Crystal record: W2CuRuIr2Rh2 (C222)

This crystal was built from WFeIrRh (I-4m2) by replacing Fe by Cu, then replacing 50% of the Cu by Ru in an ordered pattern.

The geometry is from r2SCAN (our DFT code, 500 eV cutoff) under symmetry constraints. Values from the hybrid HSE06 (our DFT code) and PBEsol (our DFT code) follow a separate relaxation.

Computing times, on virtual CPUs of a shared AMD EPYC server
Method | k-points | One run
r2SCAN (our DFT code) | 8×8×6 | 1.9 min on 1 CPU
PBEsol (our DFT code) | 8×8×6 | 66 s on 1 CPU
OFR2 (VASP) | 8×8×6 | not given
MS2 (VASP) | 8×8×6 | not given
HSE06 (our DFT code) | 7×7×5 | 76 s on 4 CPUs
One run is the wall time to compute the 8-atom cell from scratch, at fixed geometry with those k-points, plus any analysis of its bands, orbitals and charges, which differs between methods.

HSE06 tends to make a metal's bands too wide and its moments too large, so a GGA is often nearer to measurement. The density of states is a broadened average over interpolated bands, and can be 20% or more from the value at the Fermi level itself.

data_W2CuRuIr2Rh2
_symmetry_space_group_name_H-M 'C222'
_symmetry_Int_Tables_number 21
_cell_length_a 5.471
_cell_length_b 7.554
_cell_length_c 5.43
_cell_angle_alpha 90
_cell_angle_beta 90
_cell_angle_gamma 90
loop_
_atom_site_label
_atom_site_fract_x
_atom_site_fract_y
_atom_site_fract_z
Ru1 0 0.5 0
Cu1 0 0 0.5
Rh1 0.25 0.25 0.7477
W1 0 0 0
W2 0 0.5 0.5
Ir1 0.25 0.25 0.2471

At 0 K, r2SCAN finds no imaginary vibration at the zone centre, though HSE06 finds a vibration that is very soft or unstable. Its r2SCAN energy of mixing from WCuIrRh and WRuIrRh in the I-4m2 structure is +21 meV/atom.

Property | Method and value
Formation energy (eV/atom) | r2SCAN gives −0.168, HSE06 gives −0.215, PBEsol gives −0.166
Volume per atom (Å³) | r2SCAN gives 14.02, HSE06 gives 13.87, PBEsol gives 13.85
Bulk modulus (GPa) | PBEsol gives 326
Density of states within 0.4 eV of E_F (states/eV per atom) | r2SCAN gives 0.60, HSE06 gives 0.40, PBEsol gives 0.65
Shear modulus (GPa) | PBEsol gives 168
Debye temperature from elasticity (K) | PBEsol gives 436

It has no band gap in r2SCAN. It has none in HSE06 either.